Relaxed structures: ZnS

Films of ZnS with (110) faces were cut to different thicknesses. Each has the bulk's composition, and bare surfaces. The in-plane lattice was held at the bulk's, and all atoms relaxed.

The (110) surface of ZnS (F-43m), 3.9 Å film, relaxed in PBE (VASP):
4
Lattice="5.4452 0 0 0 3.8503 0 0 0 14.9251" pbc="T T F"
S 3.879 0 6.36
Zn 2.927 1.925 7.152
Zn 0.204 0 7.774
S 1.157 1.925 8.565

The (110) surface of ZnS (F-43m), 5.8 Å film, relaxed in PBE (VASP):
6
Lattice="5.4452 0 0 0 3.8503 0 0 0 16.8502" pbc="T T F"
S 4.045 0 6.382
Zn 2.935 1.925 6.867
Zn 5.252 0 8.425
S 1.208 1.925 8.425
Zn 2.935 1.925 9.983
S 4.045 0 10.469

The (110) surface of ZnS (F-43m), 7.7 Å film, relaxed in PBE (VASP):
8
Lattice="5.4452 0 0 0 3.8503 0 0 0 18.7753" pbc="T T F"
S 4.044 0 6.352
Zn 2.979 1.925 6.951
Zn 5.333 0 8.289
S 1.257 1.925 8.475
S 3.979 0 10.301
Zn 2.611 1.925 10.486
Zn 0.256 0 11.825
S 1.322 1.925 12.423

The (110) surface of ZnS (F-43m), 9.6 Å film, relaxed in PBE (VASP):
10
Lattice="5.4452 0 0 0 3.8503 0 0 0 20.7004" pbc="T T F"
S 4.081 0 6.372
Zn 3.002 1.925 6.925
Zn 5.336 0 8.346
S 1.264 1.925 8.432
S 4.022 0 10.35
Zn 2.642 1.925 10.35
S 1.264 1.925 12.268
Zn 5.336 0 12.354
Zn 3.002 1.925 13.775
S 4.081 0 14.328
